LiYPCl (R3m)

This crystal was built from LiDyPCl (R3m; itself made from LiDySe2 by substitution) by replacing Dy by Y.

How was it computed?
PBE+D3(BJ): plane-wave DFT (VASP), gave the structure

Computing times, on virtual CPUs of a shared server
Method | k-points | One run
PBE+D3(BJ) (VASP) | 12×12×12 | 52 s on 6 CPUs
One run is the wall time to compute the 4-atom cell from scratch, at fixed geometry with those k-points, plus any analysis of its bands, orbitals and charges, which differs between methods.

A machine-learned potential finds that this structure, once disturbed, distorts and gains at least 15 meV per atom.

What does the calculation predict?
Property | PBE+D3(BJ)
Band gap (eV) | 1.87
Volume per atom (Å³) | 21.24

In PBE+D3(BJ) the gap is indirect; the valence edge is mainly P p and Y d; the conduction edge is mainly Y d.

Where are the atoms?
The crystal is trigonal (R3m). Its primitive cell in POSCAR format:
LiYPCl
1.0
-3.9449 0 0
1.9725 -3.4164 0
1.9725 1.1388 6.3025
Li P Cl Y
1 1 1 1
Direct
0.0453 0.5227 0.568
0.4909 0.2454 0.7363
0.4909 0.7455 0.2364
0.9729 0.9865 0.9594

Li has 3 P at 2.51 Å; Y has 3 Cl at 2.87 and 3 P at 2.68 Å.